Crystal record: Cu6Te2SSe3 (P3m1)

Cu6Te2SSe3 was modelled from Cu2SSe (Cm; itself made from CuS by substitution) by replacing 66.7% of the S by Te in an ordered pattern.

How was it computed?
The geometry is from PBEsol (VASP, 500 eV cutoff) under symmetry constraints. Values from the machine-learned potential MACE-MPA-0 follow a separate relaxation.

Computing times, on virtual CPUs of a shared server
Method | k-points | One run
PBEsol (VASP) | 9×9×2 | 2.9 min on 6 CPUs
MACE-MPA-0 | n/a | under 1 s on 1 CPU
One run is the wall time to compute the 12-atom cell from scratch, at fixed geometry with those k-points, plus any analysis of its bands, orbitals and charges, which differs between methods.

A machine-learned potential finds that this structure, once disturbed, distorts and gains at least 15 meV per atom. The density of states is a broadened average over interpolated bands, and can be 20% or more from the value at the Fermi level itself. The formation energy's elemental references include the S8 molecule. The k-mesh alone can make changes of about 3% in the density of states, so its trend here is hardly resolved.

Where are the atoms?
Trigonal, P3m1 (No. 156), with a = 3.960 Å, c = 17.724 Å
S 1a (0, 0, 0.9232)
Te 1a (0, 0, 0.0620), 1a (0, 0, 0.5691)
Cu 1c (2/3, 1/3, 0.3819), 1b (1/3, 2/3, 0.8989), 1c (2/3, 1/3, 0.1126), 1c (2/3, 1/3, 0.7208), 1b (1/3, 2/3, 0.6263), 1b (1/3, 2/3, 0.2796)
Se 1a (0, 0, 0.4216), 1c (2/3, 1/3, 0.2448), 1b (1/3, 2/3, 0.7592)

What does the calculation predict?
Method | Formation energy (eV/atom) | Volume per atom (Å³) | Density of states within 0.4 eV of E_F (states/eV per atom)
PBEsol | −0.079 | 20.06 | 0.33
MACE-MPA-0 | −0.099 | 21.28 | n/a

It has no band gap in PBEsol.

What is known of its stability?
At 0 K, MACE-MPA-0 finds it unstable, with imaginary vibration at the zone centre (down to 35i cm⁻¹).